SrMgIn2Ga2 (P-3m1)

This crystal was derived from SrMgAg2Ga2 (P-3m1) by replacing Ag by In.

r2SCAN: meta-GGA DFT (VASP), gave the structure
PBEsol: plane-wave DFT (GPAW), relaxed for itself
PET-OMat-S: machine-learned potential, relaxed for itself

Computing times, on virtual CPUs of a shared Intel Xeon server
Method | k-points | One run
r2SCAN (VASP) | 9×9×5 | not given
r2SCAN (GPAW) | 9×9×5 | 4.3 min on 4 CPUs
PBEsol (GPAW) | 9×9×5 | 2.3 min on 2 CPUs
SCAN (VASP) | 9×9×5 | not given
OFR2 (VASP) | 9×9×5 | not given
HSE06 (VASP) | 8×8×4 | not given
PET-OMat-S | n/a | under 1 s on 1 CPU
One run is the wall time to compute the 6-atom cell from scratch, at fixed geometry with those k-points, plus any analysis of its bands, orbitals and charges, which differs between methods. HSE06 (VASP) takes its exact exchange from every second k-point along each axis.

The density of states is a broadened average over interpolated bands, and can be 20% or more from the value at the Fermi level itself.

The crystal is trigonal (P-3m1). Its primitive cell in POSCAR format:
SrMgIn2Ga2
1.0
4.8218 0 0
-2.4109 4.1758 0
0 0 7.2684
Mg Ga Sr In
1 2 1 2
Direct
0 0 0.5
0.3333 0.6667 0.71
0.6667 0.3333 0.29
0 0 0
0.3333 0.6667 0.2982
0.6667 0.3333 0.7018

At 0 K, PET-OMat-S finds no imaginary vibration in a supercell of 48 atoms.

Formation energy (eV/atom): r2SCAN gives −0.317, PBEsol gives −0.299, PET-OMat-S gives −0.273
Volume per atom (Å³): r2SCAN gives 24.39, PBEsol gives 23.64, PET-OMat-S gives 24.83
Bulk modulus (GPa): PET-OMat-S gives 35
Density of states at E_F (states/eV per atom): r2SCAN gives 0.44, PBEsol gives 0.46

It has no band gap in r2SCAN. It has none in HSE06 either.